Orthorhombic ZnCdHg8S10 from first principles

ZnCdHg8S10 was built from CdHg4S5 (I-4m2; itself made from CdHg4Se5 by substitution) by replacing 50% of the Cd by Zn in an ordered pattern.

VASP relaxed the cell in PBE, with PBE PAW potentials (S, Zn, Cd, Hg), a 450 eV cutoff, Gaussian smearing of 0.02 eV. That geometry also served for the hybrid HSE06 (VASP). A copy was also relaxed with the machine-learned potential PET-MAD-S 1.6+D3(BJ).

Computing times, on virtual CPUs of a shared server
Method | k-points | One run
PBE (VASP) | 4×4×4 | 3.2 min on 8 CPUs
HSE06 (VASP) | 2×2×2 | 9.2 min on 16 CPUs
PET-MAD-S 1.6+D3(BJ) | n/a | under 1 s on 1 CPU
One run is the wall time to compute the 20-atom cell from scratch, at fixed geometry with those k-points, plus any analysis of its bands, orbitals and charges, which differs between methods.

Spin-orbit coupling is left out of the properties listed below, though the crystal holds Hg. The formation energy's elemental references include the S8 molecule.

{"space_group": "C222 (No. 21)", "abc_angstrom": [5.934, 29.711, 5.934], "angles": [90, 90, 90], "sites": [["S", "4k", 0.25, 0.25, 0.2467], ["S", "8l", 0.2478, 0.1474, 0.7474], ["S", "8l", 0.2641, 0.0447, 0.2357], ["Zn", "2b", 0, 0.5, 0], ["Cd", "2d", 0, 0, 0.5], ["Hg", "4h", 0, 0.404, 0.5], ["Hg", "4g", 0, 0.0962, 0], ["Hg", "4g", 0, 0.3024, 0], ["Hg", "4h", 0, 0.1998, 0.5]]}

Band gap (eV): PBE gives 0.00, HSE06 gives 0.68
Formation energy (eV/atom): PBE gives −0.237, PET-MAD-S 1.6+D3(BJ) gives −0.402
Volume per atom (Å³): PBE gives 26.15, PET-MAD-S 1.6+D3(BJ) gives 24.90
Bulk modulus (GPa): PET-MAD-S 1.6+D3(BJ) gives 59

It has no band gap in PBE. Local-orbital PBE in the program SIESTA disagrees on the formation energy, giving −0.524 eV/atom.

At 0 K, PET-MAD-S 1.6+D3(BJ) finds no imaginary vibration in a supercell of 80 atoms.